Relaxed structures: Sc2ZrZn

One point defect at a time was put into Sc2ZrZn: Zn vacancy; Zr-on-Zn antisite; Sc-on-Zr antisite. The perfect cell has 32 atoms. Its lattice was held, and the atoms relaxed.

A neutral Zn vacancy in Sc2ZrZn (P4/mmm), 32-atom cell, relaxed in r2SCAN:
{"group": "I4/mmm", "cell": {"a": 9.162, "c": 16.163}, "sites": [["Sc", "16n", 0, 0.248, 0.1085], ["Sc", "16n", 0, 0.2522, 0.3893], ["Zn", "2b", 0, 0, 0.5], ["Zn", "4c", 0, 0.5, 0], ["Zn", "8h", 0.2444, 0.2444, 0.5], ["Zr", "4d", 0, 0.5, 0.25], ["Zr", "4e", 0, 0, 0.2523], ["Zr", "8f", 0.25, 0.25, 0.25]]}

A neutral Zn vacancy in Sc2ZrZn (P4/mmm), 32-atom cell, relaxed in PBEsol:
{"group": "I4/mmm", "cell": {"a": 9.043, "c": 15.906}, "sites": [["Sc", "16n", 0, 0.2476, 0.1096], ["Sc", "16n", 0, 0.252, 0.3876], ["Zn", "2b", 0, 0, 0.5], ["Zn", "4c", 0, 0.5, 0], ["Zn", "8h", 0.2441, 0.2441, 0.5], ["Zr", "4d", 0, 0.5, 0.25], ["Zr", "4e", 0, 0, 0.2517], ["Zr", "8f", 0.25, 0.25, 0.25]]}

A neutral Zr-on-Zn antisite in Sc2ZrZn (P4/mmm), 32-atom cell, relaxed in r2SCAN:
{"group": "I4/mmm", "cell": {"a": 9.162, "c": 16.163}, "sites": [["Sc", "16n", 0, 0.247, 0.3906], ["Sc", "16n", 0, 0.2589, 0.1149], ["Zn", "2b", 0, 0, 0.5], ["Zn", "4c", 0, 0.5, 0], ["Zn", "8h", 0.2417, 0.2417, 0], ["Zr", "2a", 0, 0, 0], ["Zr", "4d", 0, 0.5, 0.25], ["Zr", "4e", 0, 0, 0.2484], ["Zr", "8f", 0.25, 0.25, 0.25]]}

A neutral Zr-on-Zn antisite in Sc2ZrZn (P4/mmm), 32-atom cell, relaxed in PBEsol:
{"group": "I4/mmm", "cell": {"a": 9.043, "c": 15.906}, "sites": [["Sc", "16n", 0, 0.2476, 0.389], ["Sc", "16n", 0, 0.2571, 0.1158], ["Zn", "2b", 0, 0, 0.5], ["Zn", "4c", 0, 0.5, 0], ["Zn", "8h", 0.2434, 0.2434, 0], ["Zr", "2a", 0, 0, 0], ["Zr", "4d", 0, 0.5, 0.25], ["Zr", "4e", 0, 0, 0.2498], ["Zr", "8f", 0.25, 0.25, 0.25]]}

A neutral Sc-on-Zr antisite in Sc2ZrZn (P4/mmm), 32-atom cell, relaxed in r2SCAN:
{"group": "I4/mmm", "cell": {"a": 9.162, "c": 16.163}, "sites": [["Sc", "2a", 0, 0, 0], ["Sc", "16n", 0, 0.2492, 0.3603], ["Sc", "16n", 0, 0.2527, 0.1409], ["Zn", "4d", 0, 0.5, 0.25], ["Zn", "4e", 0, 0, 0.2489], ["Zn", "8f", 0.25, 0.25, 0.25], ["Zr", "2b", 0, 0, 0.5], ["Zr", "4c", 0, 0.5, 0], ["Zr", "8h", 0.2469, 0.2469, 0.5]]}

A neutral Sc-on-Zr antisite in Sc2ZrZn (P4/mmm), 32-atom cell, relaxed in PBEsol:
{"group": "I4/mmm", "cell": {"a": 9.043, "c": 15.906}, "sites": [["Sc", "2a", 0, 0, 0], ["Sc", "16n", 0, 0.2493, 0.3616], ["Sc", "16n", 0, 0.2523, 0.139], ["Zn", "4d", 0, 0.5, 0.25], ["Zn", "4e", 0, 0, 0.2484], ["Zn", "8f", 0.25, 0.25, 0.25], ["Zr", "2b", 0, 0, 0.5], ["Zr", "4c", 0, 0.5, 0], ["Zr", "8h", 0.2467, 0.2467, 0.5]]}
